Crystal record: HfTaNi4Si4 (Cmmm)

HfTaNi4Si4 was derived from HfNi2Si2 (I4/mmm) by replacing 50% of the Hf by Ta in an ordered pattern.

How was it computed?
Structure relaxed by r2SCAN in our DFT code. Relaxed separately: the hybrid HSE06 (our DFT code), PBEsol (our DFT code) and the machine-learned potential MACE-MPA-0.

Computing times, on virtual CPUs of a shared AMD EPYC server
Method | k-points | One run
r2SCAN (our DFT code) | 6×7×7 | 69 s on 1 CPU
r2SCAN (VASP) | 6×7×7 | not given
PBEsol (our DFT code) | 6×7×7 | 55 s on 1 CPU
LAK (VASP) | 6×7×7 | not given
MS0 (VASP) | 6×7×7 | not given
HSE06 (our DFT code) | 6×7×7 | 70 s on 6 CPUs
HSEsol (our DFT code) | 6×7×7 | 47 s on 6 CPUs
MACE-MPA-0 | n/a | under 1 s on 1 CPU
One run is the wall time to compute the 10-atom cell from scratch, at fixed geometry with those k-points, plus any analysis of its bands, orbitals and charges, which differs between methods.

The properties listed below are for a state with no moment on Ni. HSE06 tends to make a metal's bands too wide and its moments too large, so a GGA is often nearer to measurement. The density of states is a broadened average over interpolated bands, and can be 20% or more from the value at the Fermi level itself.

Where are the atoms?
data_HfTaNi4Si4
_symmetry_space_group_name_H-M 'Cmmm'
_symmetry_Int_Tables_number 65
_cell_length_a 5.148
_cell_length_b 9.794
_cell_length_c 5.146
_cell_angle_alpha 90
_cell_angle_beta 90
_cell_angle_gamma 90
loop_
_atom_site_label
_atom_site_fract_x
_atom_site_fract_y
_atom_site_fract_z
Si1 0 0.3833 0
Si2 0 0.1175 0.5
Ni1 0.25 0.25 0.2485
Ta1 0 0 0
Hf1 0 0.5 0.5

What is known of its stability?
At 0 K, r2SCAN finds no imaginary vibration at the zone centre. Its r2SCAN energy of mixing from HfNi2Si2 and TaNi2Si2 in the I4/mmm structure is +7 meV/atom.

What does the calculation predict?
Property | r2SCAN | HSE06 | PBEsol | MACE-MPA-0
Formation energy (eV/atom) | −0.638 | −0.683 | −0.698 | −0.631
Volume per atom (Å³) | 12.97 | 12.96 | 12.89 | 13.22
Bulk modulus (GPa) | n/a | 203 | 203 | 170
Density of states within 0.4 eV of E_F (states/eV per atom) | 0.52 | 0.35 | 0.55 | n/a
Shear modulus (GPa) | n/a | 84 | 84 | 73
Debye temperature from elasticity (K) | n/a | 433 | 431 | 404

It has no band gap in r2SCAN. It has none in HSE06 or HSEsol either.